Relaxed structures: Ba3MoO6

In Ba3MoO6, every Ba atom was replaced by Ca or Sr. Each began in the structure of Ba3MoO6, and the atoms and the lattice relaxed within its symmetry.

Ba3MoO6 (C2/m), relaxed in vdW-DF3-opt1 (Quantum ESPRESSO):
{"group": "C2/m", "cell": {"a": 10.459, "b": 6.063, "c": 6.312, "beta": 123.3}, "sites": [["Ba", "2a", 0, 0, 0], ["Ba", "4i", 0.2429, 0, 0.7277], ["Mo", "2d", 0, 0.5, 0.5], ["O", "4i", 0.2048, 0.5, 0.8025], ["O", "8j", 0.0602, 0.2757, 0.3532]]}

Ca3MoO6 (C2/m), unstable to distortion according to a learned potential, relaxed in vdW-DF3-opt1 (Quantum ESPRESSO):
{"group": "C2/m", "cell": {"a": 9.646, "b": 5.679, "c": 5.644, "beta": 123.56}, "sites": [["Ca", "2a", 0, 0, 0], ["Ca", "4i", 0.2467, 0, 0.7163], ["Mo", "2d", 0, 0.5, 0.5], ["O", "4i", 0.2195, 0.5, 0.845], ["O", "8j", 0.0715, 0.264, 0.3456]]}

Sr3MoO6 (C2/m), unstable to distortion according to a learned potential, relaxed in vdW-DF3-opt1 (Quantum ESPRESSO):
{"group": "C2/m", "cell": {"a": 10.018, "b": 5.856, "c": 5.963, "beta": 123.37}, "sites": [["Mo", "2d", 0, 0.5, 0.5], ["O", "4i", 0.2127, 0.5, 0.8232], ["O", "8j", 0.0655, 0.2696, 0.3485], ["Sr", "2a", 0, 0, 0], ["Sr", "4i", 0.2442, 0, 0.7226]]}

Sr3MoO6 (C2/m), held on the lattice of Ba3MoO6, relaxed in HSE06 (VASP):
{"group": "C2/m", "cell": {"a": 10.476, "b": 6.088, "c": 6.281, "beta": 123.31}, "sites": [["Mo", "2d", 0, 0.5, 0.5], ["O", "4i", 0.2025, 0.5, 0.802], ["O", "8j", 0.0627, 0.275, 0.3527], ["Sr", "2a", 0, 0, 0], ["Sr", "4i", 0.2414, 0, 0.7012]]}

Sr3MoO6 (C2/m), held on the lattice of Ba3MoO6, relaxed in PBEsol (VASP):
{"group": "C2/m", "cell": {"a": 10.392, "b": 6.035, "c": 6.267, "beta": 123.12}, "sites": [["Mo", "2d", 0, 0.5, 0.5], ["O", "4i", 0.2048, 0.5, 0.8063], ["O", "8j", 0.0644, 0.2724, 0.3527], ["Sr", "2a", 0, 0, 0], ["Sr", "4i", 0.241, 0, 0.7018]]}

Sr3MoO6 (C2/m), held on the lattice of Ba3MoO6, relaxed in r2SCAN (VASP):
{"group": "C2/m", "cell": {"a": 10.506, "b": 6.092, "c": 6.317, "beta": 123.41}, "sites": [["Mo", "2d", 0, 0.5, 0.5], ["O", "4i", 0.2048, 0.5, 0.8046], ["O", "8j", 0.0627, 0.2737, 0.3522], ["Sr", "2a", 0, 0, 0], ["Sr", "4i", 0.2409, 0, 0.7039]]}

Sr3MoO6 (C2/m), held on the lattice of Ba3MoO6, relaxed in vdW-DF3-opt1 (Quantum ESPRESSO):
{"group": "C2/m", "cell": {"a": 10.459, "b": 6.064, "c": 6.312, "beta": 123.28}, "sites": [["Mo", "2d", 0, 0.5, 0.5], ["O", "4i", 0.205, 0.5, 0.8054], ["O", "8j", 0.0641, 0.2724, 0.3527], ["Sr", "2a", 0, 0, 0], ["Sr", "4i", 0.2408, 0, 0.7009]]}
